Relaxed structures: CoCu2Ti

Films of CoCu2Ti with (110) faces were cut to different thicknesses. Each has the bulk's composition, and bare surfaces. The in-plane lattice was held at the bulk's, and all atoms relaxed.

The (110) surface of CoCu2Ti (P4mm), 4.3 Å film, relaxed in PBEsol (VASP):
8
Lattice="5.2477 0 0 0 4.2962 0 0 0 15.1475" pbc="T T F"
Cu 1.346 0 6.382
Ti 4.05 0 6.45
Cu 2.534 2.148 6.625
Co 5.19 2.148 6.775
Co 5.19 0 8.372
Cu 2.534 0 8.523
Ti 4.05 2.148 8.697
Cu 1.346 2.148 8.765

The (110) surface of CoCu2Ti (P4mm), 6.4 Å film, relaxed in PBEsol (VASP):
12
Lattice="5.2477 0 0 0 4.2962 0 0 0 17.2949" pbc="T T F"
Cu 1.338 0 6.545
Ti 4.056 0 6.47
Cu 2.532 2.148 6.509
Co 5.222 2.148 6.703
Cu 2.549 0 8.647
Co 5.134 0 8.647
Cu 1.366 2.148 8.647
Ti 4.011 2.148 8.647
Co 5.222 2.148 10.592
Cu 1.338 0 10.75
Ti 4.056 0 10.824
Cu 2.532 2.148 10.785

The (110) surface of CoCu2Ti (P4mm), 8.6 Å film, relaxed in PBEsol (VASP):
16
Lattice="5.2477 0 0 0 4.2962 0 0 0 19.4424" pbc="T T F"
Cu 1.332 0 6.345
Ti 4.068 0 6.399
Cu 2.505 2.148 6.632
Co 0.026 2.148 6.789
Cu 2.529 0 8.444
Co 5.162 0 8.482
Ti 4.026 2.148 8.676
Cu 1.342 2.148 8.891
Cu 1.342 0 10.551
Ti 4.026 0 10.767
Cu 2.529 2.148 10.998
Co 5.162 2.148 10.96
Co 0.026 0 12.654
Cu 2.505 0 12.81
Ti 4.068 2.148 13.043
Cu 1.332 2.148 13.097
